Relaxed structures: PtBiTe

In PtBiTe, one Te atom in 8 was replaced by Cl, Se or Br. All runs used one cell of 24 atoms, in which the atoms and the lattice relaxed.

PtBiTe (P213), relaxed in r2SCAN (VASP):
{"group": "P2_13", "cell": {"a": 6.724}, "sites": [["Bi", "4a", 0.1309, 0.3691, 0.6309], ["Pt", "4a", 0.0045, 0.9955, 0.4955], ["Te", "4a", 0.1264, 0.1264, 0.1264]]}

PtBiTe (P213), relaxed in PBEsol (VASP):
{"group": "P2_13", "cell": {"a": 6.662}, "sites": [["Bi", "4a", 0.1325, 0.3675, 0.6325], ["Pt", "4a", 0.006, 0.994, 0.494], ["Te", "4a", 0.1273, 0.1273, 0.1273]]}

Cl substituting for Te in PtBiTe (P213), 1 in 8, relaxed in r2SCAN (VASP):
{"group": "R3", "cell": {"a": 9.544, "c": 23.096}, "sites": [["Bi", "3a", 0, 0, 0.4367], ["Bi", "3a", 0, 0, 0.936], ["Bi", "9b", 0.0074, 0.7551, 0.1872], ["Bi", "9b", 0.009, 0.7516, 0.6895], ["Cl", "3a", 0, 0, 0.0569], ["Pt", "3a", 0, 0, 0.2517], ["Pt", "3a", 0, 0, 0.7515], ["Pt", "9b", 0.0001, 0.4975, 0.2492], ["Pt", "9b", 0.1633, 0.3413, 0.0833], ["Te", "3a", 0, 0, 0.5664], ["Te", "9b", 0.0013, 0.2502, 0.3125], ["Te", "9b", 0.0848, 0.4175, 0.4785]]}

Cl substituting for Te in PtBiTe (P213), 1 in 8, relaxed in PBEsol (VASP):
{"group": "R3", "cell": {"a": 9.434, "c": 22.93}, "sites": [["Bi", "3a", 0, 0, 0.4349], ["Bi", "3a", 0, 0, 0.9363], ["Bi", "9b", 0.0096, 0.7562, 0.1875], ["Bi", "9b", 0.0121, 0.7532, 0.6896], ["Cl", "3a", 0, 0, 0.0608], ["Pt", "3a", 0, 0, 0.2528], ["Pt", "3a", 0, 0, 0.7519], ["Pt", "9b", 0.0015, 0.4965, 0.2487], ["Pt", "9b", 0.1592, 0.3361, 0.0827], ["Te", "3a", 0, 0, 0.5661], ["Te", "9b", 0.0004, 0.2502, 0.3123], ["Te", "9b", 0.0859, 0.4173, 0.4784]]}

Se substituting for Te in PtBiTe (P213), 1 in 8, relaxed in r2SCAN (VASP):
{"group": "R3", "cell": {"a": 9.477, "c": 23.203}, "sites": [["Bi", "3a", 0, 0, 0.4335], ["Bi", "3a", 0, 0, 0.9396], ["Bi", "9b", 0.0073, 0.7549, 0.1876], ["Bi", "9b", 0.0105, 0.7536, 0.6889], ["Pt", "3a", 0, 0, 0.2523], ["Pt", "3a", 0, 0, 0.752], ["Pt", "9b", 0.0016, 0.4968, 0.2493], ["Pt", "9b", 0.0064, 0.4973, 0.7489], ["Se", "3a", 0, 0, 0.0619], ["Te", "3a", 0, 0, 0.5631], ["Te", "9b", 0.0833, 0.4163, 0.9791], ["Te", "9b", 0.0846, 0.4159, 0.4788]]}

Se substituting for Te in PtBiTe (P213), 1 in 8, relaxed in PBEsol (VASP):
{"group": "R3", "cell": {"a": 9.379, "c": 23.032}, "sites": [["Bi", "3a", 0, 0, 0.4322], ["Bi", "3a", 0, 0, 0.939], ["Bi", "9b", 0.0096, 0.7561, 0.188], ["Bi", "9b", 0.0133, 0.7552, 0.6891], ["Pt", "3a", 0, 0, 0.2532], ["Pt", "3a", 0, 0, 0.7528], ["Pt", "9b", 0.0028, 0.4957, 0.2489], ["Pt", "9b", 0.0096, 0.4974, 0.7485], ["Se", "3a", 0, 0, 0.0628], ["Te", "3a", 0, 0, 0.563], ["Te", "9b", 0.0836, 0.4159, 0.9791], ["Te", "9b", 0.0852, 0.4153, 0.4787]]}

Br substituting for Te in PtBiTe (P213), 1 in 8, relaxed in r2SCAN (VASP):
{"group": "R3", "cell": {"a": 9.554, "c": 23.149}, "sites": [["Bi", "3a", 0, 0, 0.4368], ["Bi", "3a", 0, 0, 0.9335], ["Bi", "9b", 0.0074, 0.7517, 0.6891], ["Bi", "9b", 0.0078, 0.7545, 0.1876], ["Br", "3a", 0, 0, 0.0608], ["Pt", "3a", 0, 0, 0.2517], ["Pt", "3a", 0, 0, 0.7513], ["Pt", "9b", 0.0006, 0.4975, 0.249], ["Pt", "9b", 0.1643, 0.3414, 0.0832], ["Te", "3a", 0, 0, 0.5665], ["Te", "9b", 0.0002, 0.2496, 0.3123], ["Te", "9b", 0.0847, 0.4175, 0.4785]]}

Br substituting for Te in PtBiTe (P213), 1 in 8, relaxed in PBEsol (VASP):
{"group": "R3", "cell": {"a": 9.447, "c": 22.974}, "sites": [["Bi", "3a", 0, 0, 0.4354], ["Bi", "3a", 0, 0, 0.9331], ["Bi", "9b", 0.01, 0.7557, 0.1879], ["Bi", "9b", 0.0103, 0.7532, 0.6893], ["Br", "3a", 0, 0, 0.0632], ["Pt", "3a", 0, 0, 0.2527], ["Pt", "3a", 0, 0, 0.752], ["Pt", "9b", 0.0022, 0.4965, 0.2487], ["Pt", "9b", 0.1604, 0.3367, 0.0827], ["Te", "3a", 0, 0, 0.5664], ["Te", "9b", 0.0839, 0.4162, 0.9787], ["Te", "9b", 0.0857, 0.417, 0.4785]]}
